Computed properties of Rb2NaHgF6 (I4/m)

The starting structure is a calculated one from the Open Quantum Materials Database.

Our DFT code relaxed the cell in r2SCAN, with our DFT code's soft PAW datasets, plane waves to 500 eV, Gaussian smearing of 0.1 eV. That geometry also served for the hybrid HSE06 (our DFT code). A copy was also relaxed with PBEsol (our DFT code).

Computing times, on virtual CPUs of a shared AMD EPYC server
Method | k-points | One run
r2SCAN (our DFT code) | 7×7×7 | 64 s on 1 CPU
r2SCAN (VASP) | 7×7×7 | not given
PBEsol (our DFT code) | 7×7×7 | 41 s on 1 CPU
r2SCAN+SOC (our DFT code) | 7×7×7 | 2.1 min on 2 CPUs
HSE06 (our DFT code) | 7×7×7 | 40 s on 8 CPUs
One run is the wall time to compute the 10-atom cell from scratch, at fixed geometry with those k-points, plus any analysis of its bands, orbitals and charges, which differs between methods.

HSE06 tends to make a metal's bands too wide and its moments too large, so a GGA is often nearer to measurement. The density of states is a broadened average over interpolated bands, and can be 20% or more from the value at the Fermi level itself.

The crystal is tetragonal (I4/m). Its primitive cell in JSON:
{"lattice_angstrom": [[-3.063, 3.063, 4.5017], [3.063, -3.063, 4.5017], [3.063, 3.063, -4.5017]], "species": ["F", "F", "F", "F", "F", "F", "Na", "Rb", "Rb", "Hg"], "fractional": [[0.2472, 0.2472, 0.0], [0.7528, 0.7528, 0.0], [0.279, 0.2335, 0.5125], [0.721, 0.7665, 0.4875], [0.2335, 0.721, 0.9545], [0.7665, 0.279, 0.0455], [0.0, 0.0, 0.0], [0.75, 0.25, 0.5], [0.25, 0.75, 0.5], [0.5, 0.5, 0.0]]}

At 0 K, PBEsol finds no imaginary vibration at the zone centre.

Formation energy (eV/atom): r2SCAN gives −2.334, PBEsol gives −2.143
Volume per atom (Å³): r2SCAN gives 16.89, PBEsol gives 16.99
Bulk modulus (GPa): PBEsol gives 37
Density of states at E_F (states/eV per atom): r2SCAN gives 0.79, HSE06 gives 0.51, PBEsol gives 0.84
Shear modulus (GPa): PBEsol gives 8

It has no band gap in r2SCAN, and the states at the Fermi level are mainly F p and Hg d. It has none in HSE06 either.